Relaxed structures: Ga4Al2As3Bi3

Shear strain was applied to Ga4Al2As3Bi3 between [11-20] and [0001]. The strain is the decrease of the right angle between them, in hundredths of a radian. Indices refer to the conventional cell of the ordered crystal (P3m1). Only the atoms relaxed in the strained cells.

Ga4Al2As3Bi3 (P3m1), relaxed in optPBE-vdW (VASP):
{"group": "P3m1", "cell": {"a": 4.323, "c": 21.271}, "sites": [["Al", "1a", 0, 0, 0.9976], ["Al", "1c", "2/3", "1/3", 0.817], ["As", "1a", 0, 0, 0.63], ["As", "1b", "1/3", "2/3", 0.2962], ["As", "1b", "1/3", "2/3", 0.7839], ["Bi", "1a", 0, 0, 0.1281], ["Bi", "1c", "2/3", "1/3", 0.4622], ["Bi", "1c", "2/3", "1/3", 0.9481], ["Ga", "1a", 0, 0, 0.5126], ["Ga", "1b", "1/3", "2/3", 0.1786], ["Ga", "1b", "1/3", "2/3", 0.6649], ["Ga", "1c", "2/3", "1/3", 0.3309]]}

Ga4Al2As3Bi3 (P3m1), +1.8% shear strain between [11-20] and [0001], relaxed in r2SCAN (VASP):
12
Lattice="2.1241 0.0191 -3.6791 -4.2483 -0.0382 0 0.1883 20.9139 0" pbc="T T T"
Ga -2.019 10.698 -3.676
As 2.235 13.186 -3.675
Ga 0.06 6.929 -2.452
Bi 0.107 9.668 -2.45
Al 0.13 17.079 -2.451
Bi 0.177 19.825 -2.454
Ga -2.071 3.732 -1.234
As -2.065 6.182 -1.226
Ga -2.013 13.87 -1.222
As -1.995 16.353 -1.225
Bi -4.193 2.658 -0.007
Al 0.174 20.873 -0.001

Ga4Al2As3Bi3 (P3m1), +1.8% shear strain between [11-20] and [0001], relaxed in PBEsol (VASP):
12
Lattice="2.1205 0.0191 -3.6727 -4.2409 -0.0382 0 0.188 20.8849 0" pbc="T T T"
As -2 13.132 -3.672
Ga 0.055 6.915 -2.448
Bi 0.103 9.65 -2.449
Al 0.132 17.043 -2.448
Bi 0.181 19.789 -2.449
Ga -2.077 3.736 -1.224
As -2.066 6.185 -1.224
Ga -1.999 13.848 -1.224
As -1.988 16.327 -1.224
Bi -4.196 2.659 0
Ga -4.136 10.666 -0.001
Al 0.177 20.851 -0.001

Ga4Al2As3Bi3 (P3m1), +1.8% shear strain between [11-20] and [0001], relaxed in optPBE-vdW (VASP):
12
Lattice="2.1614 0.0194 -3.7437 -4.3228 -0.0389 0 0.1916 21.2709 0" pbc="T T T"
As -2.041 13.381 -3.743
Ga 0.056 7.038 -2.496
Bi 0.109 9.831 -2.495
Al 0.135 17.378 -2.495
Bi 0.181 20.167 -2.496
Ga -2.116 3.781 -1.249
As -2.107 6.281 -1.248
Ga -2.039 14.123 -1.247
As -2.027 16.654 -1.247
Bi -4.277 2.685 -0.001
Ga -4.213 10.865 0
Al 0.178 21.219 -0.001

Ga4Al2As3Bi3 (P3m1), +3.6% shear strain between [11-20] and [0001], relaxed in r2SCAN (VASP):
12
Lattice="2.1241 0.0382 -3.6791 -4.2483 -0.0764 0 0.3766 20.9139 0" pbc="T T T"
Ga -1.913 10.68 -3.673
As 2.357 13.206 -3.674
Ga 0.118 6.928 -2.455
Bi 0.356 19.824 -2.453
Bi 0.214 9.668 -2.447
Al 0.263 17.079 -2.45
Ga -2.032 3.714 -1.238
As -2.009 6.163 -1.229
Ga -1.891 13.851 -1.222
As -1.862 16.334 -1.223
Bi -4.152 2.619 -0.011
Al 0.349 20.874 -0.001

Ga4Al2As3Bi3 (P3m1), +3.6% shear strain between [11-20] and [0001], relaxed in PBEsol (VASP):
12
Lattice="2.1205 0.0382 -3.6727 -4.2409 -0.0763 0 0.3759 20.8849 0" pbc="T T T"
As 2.356 13.19 -3.672
Ga 0.112 6.915 -2.448
Bi 0.215 9.65 -2.45
Al 0.256 17.044 -2.447
Bi 0.356 19.789 -2.449
Ga -2.025 3.716 -1.225
As -2.009 6.166 -1.223
Ga -1.884 13.829 -1.223
As -1.863 16.308 -1.223
Bi -4.141 2.62 0
Ga -4.027 10.628 -0.004
Al 0.348 20.851 -0.001

Ga4Al2As3Bi3 (P3m1), +3.6% shear strain between [11-20] and [0001], relaxed in optPBE-vdW (VASP):
12
Lattice="2.1614 0.0389 -3.7437 -4.3228 -0.0777 0 0.3832 21.2709 0" pbc="T T T"
Ga -1.942 10.868 -3.742
As -1.918 13.363 -3.742
Ga 0.111 7.037 -2.498
Bi 0.219 9.83 -2.493
Al 0.272 17.378 -2.495
Bi 0.361 20.166 -2.496
Ga -2.072 3.762 -1.25
As -2.051 6.261 -1.249
Ga -1.915 14.104 -1.247
As -1.89 16.635 -1.247
Bi -4.232 2.644 -0.002
Al 0.354 21.218 -0.001

Ga4Al2As3Bi3 (P3m1), +5.4% shear strain between [11-20] and [0001], relaxed in r2SCAN (VASP):
12
Lattice="2.1241 0.0573 -3.6791 -4.2483 -0.1147 0 0.5649 20.9139 0" pbc="T T T"
Ga -1.81 10.662 -3.673
As 2.478 13.226 -3.677
Al 2.647 20.932 -3.678
Ga 0.175 6.929 -2.456
Bi 0.533 19.823 -2.451
Bi 0.318 9.667 -2.446
Al 0.397 17.078 -2.449
Ga -1.99 3.694 -1.238
As -1.952 6.144 -1.23
Ga -1.768 13.833 -1.225
As -1.729 16.315 -1.222
Bi -4.107 2.579 -0.011

Ga4Al2As3Bi3 (P3m1), +5.4% shear strain between [11-20] and [0001], relaxed in PBEsol (VASP):
12
Lattice="2.1205 0.0573 -3.6727 -4.2409 -0.1145 0 0.5639 20.8849 0" pbc="T T T"
Al 2.64 20.908 -3.671
Ga 0.165 6.912 -2.45
Bi 0.329 9.647 -2.448
Al 0.383 17.044 -2.448
Bi 0.534 19.787 -2.446
Ga -1.977 3.696 -1.226
As -1.954 6.146 -1.224
Ga -1.767 13.812 -1.225
As -1.736 16.291 -1.223
Bi -4.089 2.577 -0.002
Ga -3.92 10.598 -0.001
As 0.355 13.156 0

Ga4Al2As3Bi3 (P3m1), +5.4% shear strain between [11-20] and [0001], relaxed in optPBE-vdW (VASP):
12
Lattice="2.1614 0.0583 -3.7437 -4.3228 -0.1166 0 0.5748 21.2709 0" pbc="T T T"
Ga -1.836 10.855 -3.741
As -1.792 13.348 -3.741
Ga 0.165 7.035 -2.5
Bi 0.331 9.827 -2.492
Al 0.409 17.378 -2.494
Bi 0.541 20.165 -2.495
Ga -2.033 3.741 -1.251
As -1.996 6.24 -1.25
Ga -1.79 14.088 -1.247
As -1.753 16.617 -1.245
Bi -4.188 2.6 -0.003
Al 0.529 21.218 -0.001
